Relaxed structures: Ba5CrN5

In Ba5CrN5, one N atom in 20 (site 1 of 3) was replaced by Si or As. All runs used one cell of 44 atoms, in which the atoms and the lattice relaxed.

Ba5CrN5 (C2/m), relaxed in r2SCAN+rVV10+SOC:
{"group": "C2/m", "cell": {"a": 10.524, "b": 11.673, "c": 9.368, "beta": 111.09}, "sites": [["Ba", "4i", 0.0758, 0, 0.2018], ["Ba", "4i", 0.1128, 0.5, 0.3844], ["Ba", "4i", 0.1635, 0.5, 0.9935], ["Ba", "8j", 0.1705, 0.2648, 0.7563], ["Cr", "4g", 0, 0.2424, 0], ["N", "4i", 0.1504, 0.5, 0.6891], ["N", "8j", 0.0589, 0.3281, 0.1621], ["N", "8j", 0.1299, 0.1534, 0.9922]]}

Ba5CrN5 (C2/m), relaxed in HSE06:
{"group": "C2/m", "cell": {"a": 10.556, "b": 11.698, "c": 9.454, "beta": 111.28}, "sites": [["Ba", "4i", 0.0779, 0, 0.1991], ["Ba", "4i", 0.1103, 0.5, 0.3846], ["Ba", "4i", 0.1631, 0.5, 0.992], ["Ba", "8j", 0.1712, 0.2646, 0.7605], ["Cr", "4g", 0, 0.2434, 0], ["N", "4i", 0.1504, 0.5, 0.6897], ["N", "8j", 0.0586, 0.3284, 0.1594], ["N", "8j", 0.1287, 0.1551, 0.9924]]}

Ba5CrN5 (C2/m), relaxed in r2SCAN50:
{"group": "C2/m", "cell": {"a": 10.529, "b": 11.598, "c": 9.441, "beta": 111.29}, "sites": [["Ba", "4i", 0.0779, 0, 0.1991], ["Ba", "4i", 0.1101, 0.5, 0.3849], ["Ba", "4i", 0.1624, 0.5, 0.9911], ["Ba", "8j", 0.1712, 0.2646, 0.7607], ["Cr", "4g", 0, 0.2434, 0], ["N", "4i", 0.1502, 0.5, 0.6884], ["N", "8j", 0.0584, 0.328, 0.1574], ["N", "8j", 0.1271, 0.156, 0.9922]]}

Si substituting for N (site 1 of 3) in Ba5CrN5 (C2/m), 1 in 20, relaxed in r2SCAN:
44
Lattice="10.6029 0 0.0444 -1.9665 -5.907 -9.1459 -1.9665 5.907 -9.1459" pbc="T T T"
Ba 6.532 0 -16.605
Si -1.417 0 -15.161
Ba 1.498 0 -14.713
Ba -1.847 0 -12.211
N 0.76 0 -11.814
Ba 5.994 -3.137 -11.273
Ba 0.676 -2.768 -11.302
Ba 0.676 2.768 -11.302
Ba 5.994 3.137 -11.273
Ba 3.22 0 -10.887
N 3.297 -3.881 -10.575
N -2.052 -2.071 -10.571
N -2.052 2.071 -10.571
N 3.297 3.881 -10.575
N -0.586 -4.068 -9.195
N 4.76 -1.831 -9.194
Ba -0.131 0 -9.184
N 4.76 1.831 -9.194
N -0.586 4.068 -9.195
N 7.212 -4.091 -9.061
Cr 8.619 -3.045 -9.101
Cr 3.359 -2.877 -9.15
N 1.972 -1.815 -9.099
N 1.972 1.815 -9.099
Cr 3.359 2.877 -9.15
Cr 8.619 3.045 -9.101
N 7.212 4.091 -9.061
Ba 6.906 0 -8.996
N 3.428 -3.89 -7.738
N 8.663 -2.002 -7.701
N 8.663 2.002 -7.701
N 3.428 3.89 -7.738
Ba 3.516 0 -7.345
Ba 0.68 -2.933 -7.034
Ba 5.977 -2.771 -6.995
Ba 5.977 2.771 -6.995
Ba 0.68 2.933 -7.034
N 5.979 0 -6.303
Ba 8.476 0 -5.653
Ba 5.449 0 -3.472
N 7.978 0 -2.834
Ba -0.154 0 -1.858
Ba 6.995 0 -0.09
Ba 3.517 0 -0.001

Si substituting for N (site 1 of 3) in Ba5CrN5 (C2/m), 1 in 20, relaxed in PBEsol:
44
Lattice="10.4595 0 0.0511 -1.9464 -5.8494 -8.972 -1.9464 5.8494 -8.972" pbc="T T T"
Ba 6.422 0 -16.262
Si -1.378 0 -14.903
Ba 1.505 0 -14.435
Ba -1.854 0 -11.995
N 0.726 0 -11.614
Ba 5.907 -3.113 -11.069
Ba 0.654 -2.739 -11.104
Ba 0.654 2.739 -11.104
Ba 5.907 3.113 -11.069
Ba 3.175 0 -10.685
N 3.247 -3.852 -10.398
N -2.017 -2.056 -10.396
N -2.017 2.056 -10.396
N 3.247 3.852 -10.398
N -0.567 -4.043 -8.999
Cr 3.303 -2.85 -8.975
N 4.701 -1.803 -9.013
Ba -0.161 0 -9.006
N 4.701 1.803 -9.013
Cr 3.303 2.85 -8.975
N -0.567 4.043 -8.999
N 7.093 -4.06 -8.875
Cr 8.498 -3.017 -8.911
N 1.919 -1.783 -8.935
N 1.919 1.783 -8.935
Cr 8.498 3.017 -8.911
N 7.093 4.06 -8.875
Ba 6.808 0 -8.828
N 3.359 -3.859 -7.562
N 3.359 3.859 -7.562
N 8.539 -1.968 -7.518
N 8.539 1.968 -7.518
Ba 3.444 0 -7.214
Ba 0.674 -2.901 -6.88
Ba 0.674 2.901 -6.88
Ba 5.884 -2.735 -6.834
Ba 5.884 2.735 -6.834
N 5.897 0 -6.191
Ba 8.377 0 -5.533
Ba 5.351 0 -3.406
N 7.862 0 -2.751
Ba -0.135 0 -1.803
Ba 6.899 0 -0.075
Ba 3.487 0 -0.013

Si substituting for N (site 1 of 3) in Ba5CrN5 (C2/m), 1 in 20, relaxed in r2SCAN+rVV10+SOC:
44
Lattice="10.5328 0 0.0596 -1.967 -5.8773 -9.0577 -1.967 5.8773 -9.0577" pbc="T T T"
Ba 6.446 0 -16.399
Si -1.427 0 -15.011
Ba 1.482 0 -14.547
Ba -1.878 0 -12.089
N 0.74 0 -11.732
Ba 5.945 -3.121 -11.181
Ba 0.656 -2.756 -11.218
Ba 0.656 2.756 -11.218
Ba 5.945 3.121 -11.181
Ba 3.203 0 -10.795
N 3.259 -3.858 -10.483
N -2.044 -2.071 -10.48
N -2.044 2.071 -10.48
N 3.259 3.858 -10.483
N -0.589 -4.06 -9.098
Cr 3.321 -2.857 -9.058
N 4.721 -1.814 -9.1
Ba -0.153 0 -9.094
N 4.721 1.814 -9.1
Cr 3.321 2.857 -9.058
N -0.589 4.06 -9.098
N 7.143 -4.077 -8.953
Cr 8.55 -3.037 -8.991
N 1.938 -1.794 -9.011
N 1.938 1.794 -9.011
Cr 8.55 3.037 -8.991
N 7.143 4.077 -8.953
Ba 6.843 0 -8.895
N 3.383 -3.866 -7.645
N 8.595 -1.992 -7.594
N 8.595 1.992 -7.594
N 3.383 3.866 -7.645
Ba 3.459 0 -7.259
Ba 0.667 -2.91 -6.939
Ba 5.919 -2.755 -6.887
Ba 5.919 2.755 -6.887
Ba 0.667 2.91 -6.939
N 5.922 0 -6.22
Ba 8.432 0 -5.573
Ba 5.388 0 -3.44
N 7.928 0 -2.799
Ba -0.129 0 -1.84
Ba 6.953 0 -0.078
Ba 3.5 0 -0.002

Si substituting for N (site 1 of 3) in Ba5CrN5 (C2/m), 1 in 20, relaxed in HSE06:
44
Lattice="10.5819 0 0.0268 -1.9475 -5.8872 -9.1405 -1.9475 5.8872 -9.1405" pbc="T T T"
Ba 6.55 0 -16.628
Si -1.389 0 -15.173
Ba 1.513 0 -14.687
Ba -1.813 0 -12.225
N 0.771 0 -11.788
Ba 5.992 -3.125 -11.263
Ba 0.694 -2.752 -11.283
Ba 0.694 2.752 -11.283
Ba 5.992 3.125 -11.263
Ba 3.22 0 -10.866
N 3.306 -3.867 -10.562
N -2.041 -2.053 -10.554
N -2.041 2.053 -10.554
N 3.306 3.867 -10.562
N -0.578 -4.04 -9.201
N 4.759 -1.833 -9.199
Ba -0.111 0 -9.19
N 4.759 1.833 -9.199
N -0.578 4.04 -9.201
N 7.222 -4.069 -9.078
Cr 8.616 -3.027 -9.119
Cr 3.37 -2.872 -9.149
N 1.991 -1.82 -9.094
N 1.991 1.82 -9.094
Cr 3.37 2.872 -9.149
Cr 8.616 3.027 -9.119
N 7.222 4.069 -9.078
Ba 6.921 0 -8.996
N 3.447 -3.874 -7.754
N 3.447 3.874 -7.754
N 8.661 -2.002 -7.727
N 8.661 2.002 -7.727
Ba 3.538 0 -7.355
Ba 0.688 -2.929 -7.048
Ba 5.985 -2.76 -7.021
Ba 5.985 2.76 -7.021
Ba 0.688 2.929 -7.048
N 5.987 0 -6.315
Ba 8.458 0 -5.658
Ba 5.456 0 -3.487
N 7.957 0 -2.848
Ba -0.172 0 -1.853
Ba 6.974 0 -0.11
Ba 3.51 0 -0.001

As substituting for N (site 1 of 3) in Ba5CrN5 (C2/m), 1 in 20, relaxed in r2SCAN:
44
Lattice="10.6301 0 0.0143 -1.9458 -5.8983 -9.1222 -1.9458 5.8983 -9.1222" pbc="T T T"
Ba 6.566 0 -16.566
As -1.354 0 -15.209
Ba 1.582 0 -14.574
Ba -1.844 0 -12.268
N 0.78 0 -11.856
Ba 6.009 -3.129 -11.269
Ba 0.715 -2.767 -11.278
Ba 0.715 2.767 -11.278
Ba 6.009 3.129 -11.269
Ba 3.265 0 -10.853
N -2.026 -2.043 -10.554
N -2.026 2.043 -10.554
N 3.323 -3.897 -10.537
N 3.323 3.897 -10.537
N -0.559 -4.053 -9.192
N 4.785 -1.826 -9.188
Ba -0.128 0 -9.19
N 4.785 1.826 -9.188
N -0.559 4.053 -9.192
N 7.266 -4.077 -9.072
Cr 8.673 -3.032 -9.12
Cr 3.389 -2.876 -9.124
N 1.995 -1.817 -9.081
N 1.995 1.817 -9.081
Cr 3.389 2.876 -9.124
Cr 8.673 3.032 -9.12
N 7.266 4.077 -9.072
Ba 6.948 0 -9.014
N 3.469 -3.869 -7.707
N 8.728 -1.997 -7.715
N 8.728 1.997 -7.715
N 3.469 3.869 -7.707
Ba 3.552 0 -7.325
Ba 0.708 -2.935 -7.028
Ba 6.03 -2.752 -6.991
Ba 6.03 2.752 -6.991
Ba 0.708 2.935 -7.028
N 6.023 0 -6.316
Ba 8.515 0 -5.652
Ba 5.475 0 -3.487
N 7.986 0 -2.85
Ba -0.163 0 -1.848
Ba 7.01 0 -0.089
Ba 3.543 0 0.003

As substituting for N (site 1 of 3) in Ba5CrN5 (C2/m), 1 in 20, relaxed in PBEsol:
44
Lattice="10.4846 0 0.029 -1.932 -5.8408 -8.9633 -1.932 5.8408 -8.9633" pbc="T T T"
Ba 6.441 0 -16.25
As -1.34 0 -14.959
Ba 1.565 0 -14.343
Ba -1.855 0 -12.058
N 0.74 0 -11.645
Ba 5.916 -3.105 -11.076
Ba 0.687 -2.734 -11.095
Ba 0.687 2.734 -11.095
Ba 5.916 3.105 -11.076
Ba 3.214 0 -10.663
N 3.268 -3.864 -10.374
N -1.999 -2.028 -10.392
N -1.999 2.028 -10.392
N 3.268 3.864 -10.374
N -0.545 -4.029 -9.014
Cr 3.327 -2.849 -8.961
N 4.722 -1.799 -9.013
Ba -0.156 0 -9.022
N 4.722 1.799 -9.013
Cr 3.327 2.849 -8.961
N -0.545 4.029 -9.014
N 7.137 -4.049 -8.897
Cr 8.542 -3.006 -8.938
N 1.939 -1.785 -8.925
N 1.939 1.785 -8.925
Cr 8.542 3.006 -8.938
N 7.137 4.049 -8.897
Ba 6.846 0 -8.849
N 3.394 -3.845 -7.544
N 8.591 -1.967 -7.539
N 8.591 1.967 -7.539
N 3.394 3.845 -7.544
Ba 3.475 0 -7.203
Ba 0.69 -2.905 -6.886
Ba 0.69 2.905 -6.886
Ba 5.932 -2.718 -6.838
Ba 5.932 2.718 -6.838
N 5.937 0 -6.207
Ba 8.412 0 -5.534
Ba 5.374 0 -3.425
N 7.867 0 -2.767
Ba -0.144 0 -1.8
Ba 6.913 0 -0.076
Ba 3.508 0 -0.012

As substituting for N (site 1 of 3) in Ba5CrN5 (C2/m), 1 in 20, relaxed in r2SCAN+rVV10+SOC:
44
Lattice="10.5646 0 0.026 -1.944 -5.8676 -9.0363 -1.944 5.8676 -9.0363" pbc="T T T"
Ba 6.488 0 -16.367
As -1.358 0 -15.066
Ba 1.573 0 -14.455
Ba -1.867 0 -12.15
N 0.76 0 -11.747
Ba 5.966 -3.113 -11.18
Ba 0.698 -2.75 -11.195
Ba 0.698 2.75 -11.195
Ba 5.966 3.113 -11.18
Ba 3.249 0 -10.767
N -2.022 -2.04 -10.464
N -2.022 2.04 -10.464
N 3.291 -3.871 -10.45
N 3.291 3.871 -10.45
N -0.559 -4.043 -9.1
N 4.752 -1.81 -9.094
Ba -0.141 0 -9.099
N 4.752 1.81 -9.094
N -0.559 4.043 -9.1
N 7.203 -4.063 -8.971
Cr 8.609 -3.023 -9.016
Cr 3.358 -2.857 -9.035
N 1.968 -1.798 -8.99
N 1.968 1.798 -8.99
Cr 3.358 2.857 -9.035
Cr 8.609 3.023 -9.016
N 7.203 4.063 -8.971
Ba 6.894 0 -8.92
N 3.433 -3.853 -7.617
N 8.664 -1.988 -7.612
N 8.664 1.988 -7.612
N 3.433 3.853 -7.617
Ba 3.502 0 -7.245
Ba 0.697 -2.913 -6.935
Ba 5.981 -2.735 -6.889
Ba 5.981 2.735 -6.889
Ba 0.697 2.913 -6.935
N 5.973 0 -6.235
Ba 8.478 0 -5.579
Ba 5.417 0 -3.461
N 7.938 0 -2.819
Ba -0.14 0 -1.83
Ba 6.972 0 -0.086
Ba 3.522 0 -0.006

As substituting for N (site 1 of 3) in Ba5CrN5 (C2/m), 1 in 20, relaxed in HSE06:
44
Lattice="10.5991 0 -0.0018 -1.9263 -5.8825 -9.1173 -1.9263 5.8825 -9.1173" pbc="T T T"
Ba -0.312 0 -18.224
Ba 6.588 0 -16.596
As -1.321 0 -15.204
Ba 1.596 0 -14.517
Ba -1.813 0 -12.265
N 0.792 0 -11.855
Ba 6.002 -3.121 -11.261
Ba 0.726 -2.76 -11.261
Ba 0.726 2.76 -11.261
Ba 6.002 3.121 -11.261
Ba 3.262 0 -10.834
N 3.324 -3.888 -10.527
N -2.009 -2.034 -10.54
N -2.009 2.034 -10.54
N 3.324 3.888 -10.527
N -0.551 -4.03 -9.192
N 4.778 -1.829 -9.197
Ba -0.113 0 -9.195
N 4.778 1.829 -9.197
N -0.551 4.03 -9.192
N 7.266 -4.056 -9.084
Cr 8.661 -3.017 -9.135
Cr 3.393 -2.87 -9.129
N 2.007 -1.821 -9.083
N 2.007 1.821 -9.083
Cr 3.393 2.87 -9.129
Cr 8.661 3.017 -9.135
N 7.266 4.056 -9.084
Ba 6.946 0 -9.013
N 3.478 -3.848 -7.726
N 8.72 -1.994 -7.742
N 8.72 1.994 -7.742
N 3.478 3.848 -7.726
Ba 3.567 0 -7.332
Ba 0.719 -2.931 -7.043
Ba 6.027 -2.747 -7.019
Ba 6.027 2.747 -7.019
Ba 0.719 2.931 -7.043
N 6.02 0 -6.33
Ba 8.488 0 -5.657
Ba 5.472 0 -3.496
N 7.962 0 -2.862
Ba -0.18 0 -1.847
Ba 6.984 0 -0.101

As substituting for N (site 1 of 3) in Ba5CrN5 (C2/m), 1 in 20, relaxed in r2SCAN50:
44
Lattice="10.5678 0 -0.0083 -1.915 -5.8346 -9.1115 -1.915 5.8346 -9.1115" pbc="T T T"
Ba -0.289 0 -18.201
Ba 6.581 0 -16.591
As -1.316 0 -15.18
Ba 1.593 0 -14.486
Ba -1.801 0 -12.254
N 0.8 0 -11.862
Ba 5.993 -3.094 -11.258
Ba 0.729 -2.74 -11.254
Ba 0.729 2.74 -11.254
Ba 5.993 3.094 -11.258
Ba 3.26 0 -10.835
N 3.315 -3.847 -10.51
N -1.997 -2.016 -10.51
N -1.997 2.016 -10.51
N 3.315 3.847 -10.51
N -0.563 -3.987 -9.188
N 4.754 -1.824 -9.199
Ba -0.113 0 -9.201
N 4.754 1.824 -9.199
N -0.563 3.987 -9.188
N 7.265 -4.008 -9.084
Cr 8.642 -2.99 -9.134
Cr 3.388 -2.846 -9.13
N 2.023 -1.813 -9.08
N 2.023 1.813 -9.08
Cr 3.388 2.846 -9.13
Cr 8.642 2.99 -9.134
N 7.265 4.008 -9.084
Ba 6.939 0 -9.003
N 8.702 -1.983 -7.759
N 8.702 1.983 -7.759
N 3.471 -3.809 -7.749
N 3.471 3.809 -7.749
Ba 3.562 0 -7.342
Ba 0.725 -2.9 -7.045
Ba 6.014 -2.725 -7.023
Ba 6.014 2.725 -7.023
Ba 0.725 2.9 -7.045
N 6.004 0 -6.315
Ba 8.466 0 -5.65
Ba 5.461 0 -3.506
N 7.943 0 -2.875
Ba -0.175 0 -1.837
Ba 6.964 0 -0.117
